Computed properties of Ta2Ti3CN4 (P-6m2)

This crystal was derived from Ta2Nb3CN4 (P-6m2; itself made from NbN by substitution) by replacing Nb by Ti.

How was it computed?
We optimised the atoms and lattice with plane-wave PBEsol in our DFT code, keeping the symmetry. We then ran the hybrid HSE06 (our DFT code) on the result. For comparison we relaxed it with the machine-learned potential PET-OMat-S.

Computing times, on virtual CPUs of a shared AMD EPYC server
Method | k-points | One run
PBEsol (our DFT code) | 12×12×2 | 60 s on 1 CPU
r2SCAN (our DFT code) | 12×12×2 | 99 s on 1 CPU
HSE06 (our DFT code) | 11×11×2 | 89 s on 6 CPUs
PET-OMat-S | n/a | under 1 s on 1 CPU
One run is the wall time to compute the 10-atom cell from scratch, at fixed geometry with those k-points, plus any analysis of its bands, orbitals and charges, which differs between methods.

The formation energy's elemental references include diamond-cubic C. HSE06 tends to make a metal's bands too wide and its moments too large, so a GGA is often nearer to measurement. The density of states is a broadened average over interpolated bands, and can be 20% or more from the value at the Fermi level itself. The spins were started parallel, and another order may lie lower.

What does the calculation predict?
Formation energy (eV/atom): PBEsol gives −1.264, PET-OMat-S gives −1.195
Spin moment per atom (μB): PBEsol gives 0.12, HSE06 gives 0.36
Volume per atom (Å³): PBEsol gives 10.15, PET-OMat-S gives 10.44
Bulk modulus (GPa): PBEsol gives 295, PET-OMat-S gives 272
Density of states at E_F (states/eV per atom): PBEsol gives 0.64, HSE06 gives 0.16

It has no band gap in PBEsol, and the states at the Fermi level are mainly Ti d and Ta d. It has none in HSE06 either. BEEF-vdW in the program VASP disagrees on the density of states at E_F, giving 0.85 states/eV per atom.

What is known of its stability?
At 0 K, PBEsol finds no imaginary vibration at the zone centre.

Where are the atoms?
The crystal is hexagonal (P-6m2). Its primitive cell in POSCAR format:
Ta2Ti3CN4
1.0
2.9209 0 0
-1.4604 2.5296 0
0 0 13.7313
C N Ti Ta
1 4 3 2
Direct
0 0 0
0 0 0.7917
0 0 0.2083
0 0 0.4028
0 0 0.5972
0.3333 0.6667 0.3067
0.3333 0.6667 0.5
0.3333 0.6667 0.6933
0.3333 0.6667 0.8963
0.3333 0.6667 0.1037